Relaxed structures: NbFe2Te3

Sheets with different numbers of layers were taken from layered NbFe2Te3, stacked as in the bulk. Each sheet stands free in vacuum, and its atoms and in-plane lattice relaxed.

A sheet of NbFe2Te3 (P21/m), 1 layer, spin-polarized, relaxed in rVV10:
12
Lattice="3.6493 0 0 0 11.0082 0 0 0 17.041" pbc="T T F"
Te 2.737 6.215 6.475
Te 0.912 2.6 6.616
Te 0.912 9.903 6.591
Fe 0.912 7.557 7.849
Nb 0.912 4.826 8.32
Fe 0.912 0.721 8.507
Fe 2.737 2.633 8.534
Nb 2.737 9.537 8.721
Fe 2.737 6.805 9.192
Te 2.737 0.754 10.425
Te 2.737 4.459 10.45
Te 0.912 8.148 10.566

A sheet of NbFe2Te3 (P21/m), 2 layers, spin-polarized, relaxed in rVV10:
24
Lattice="3.6571 0 0 0 11.0025 0 0 0 24.1801" pbc="T T F"
Te 2.743 6.221 6.465
Te 0.914 2.627 6.607
Te 0.914 9.916 6.562
Fe 0.914 7.567 7.829
Nb 0.914 4.845 8.319
Fe 0.914 0.742 8.483
Fe 2.743 2.655 8.524
Nb 2.743 9.553 8.686
Fe 2.743 6.826 9.181
Te 2.743 0.768 10.397
Te 2.743 4.476 10.45
Te 0.914 8.179 10.536
Te 2.743 9.528 13.644
Te 0.914 2.228 13.73
Te 0.914 5.937 13.783
Fe 0.914 10.881 14.999
Nb 0.914 8.154 15.494
Fe 0.914 4.049 15.656
Fe 2.743 5.963 15.697
Nb 2.743 1.86 15.861
Fe 2.743 10.14 16.351
Te 2.743 4.078 17.573
Te 2.743 7.791 17.618
Te 0.914 0.484 17.715
